Relaxed structures: InAl2AsBi2

In InAl2AsBi2, every Al atom was replaced by B or Ga. Each began in the structure of InAl2AsBi2, and the atoms and the lattice relaxed within its symmetry.

InB2AsBi2 (Cm), relaxed in PBE (GPAW):
{"group": "Cm", "cell": {"a": 13.832, "b": 3.619, "c": 5.962, "beta": 113.4}, "sites": [["As", "2a", 0.4685, 0, 0.1891], ["B", "2a", 0.3567, 0, 0.3339], ["B", "2a", 0.4858, 0.5, 0.0194], ["Bi", "2a", 0.1689, 0, 0.023], ["Bi", "2a", 0.3671, 0.5, 0.5904], ["In", "2a", 0.1531, 0.5, 0.5942]]}

InGa2AsBi2 (Cm), relaxed in PBE (GPAW):
{"group": "Cm", "cell": {"a": 14.867, "b": 4.459, "c": 6.367, "beta": 115.01}, "sites": [["As", "2a", 0.4932, 0, 0.2299], ["Bi", "2a", 0.1669, 0, 0.9427], ["Bi", "2a", 0.3411, 0.5, 0.5835], ["Ga", "2a", 0.348, 0, 0.333], ["Ga", "2a", 0.4973, 0.5, 0.0233], ["In", "2a", 0.1535, 0.5, 0.6376]]}

InGa2AsBi2 (Cm), held on the lattice of InAl2AsBi2, relaxed in r2SCAN (VASP):
{"group": "Cm", "cell": {"a": 14.657, "b": 4.404, "c": 6.258, "beta": 114.88}, "sites": [["As", "2a", 0.0076, 0.5, 0.7715], ["Bi", "2a", 0.1583, 0, 0.4166], ["Bi", "2a", 0.3333, 0.5, 0.0568], ["Ga", "2a", 0.0027, 0, 0.9756], ["Ga", "2a", 0.1517, 0.5, 0.6672], ["In", "2a", 0.3464, 0, 0.3623]]}

InGa2AsBi2 (Cm), held on the lattice of InAl2AsBi2, relaxed in PBE (GPAW):
{"group": "Cm", "cell": {"a": 14.81, "b": 4.456, "c": 6.322, "beta": 114.89}, "sites": [["As", "2a", 0.4931, 0, 0.2291], ["Bi", "2a", 0.167, 0, 0.9429], ["Bi", "2a", 0.3411, 0.5, 0.5835], ["Ga", "2a", 0.3481, 0, 0.3334], ["Ga", "2a", 0.4973, 0.5, 0.0234], ["In", "2a", 0.1534, 0.5, 0.6377]]}
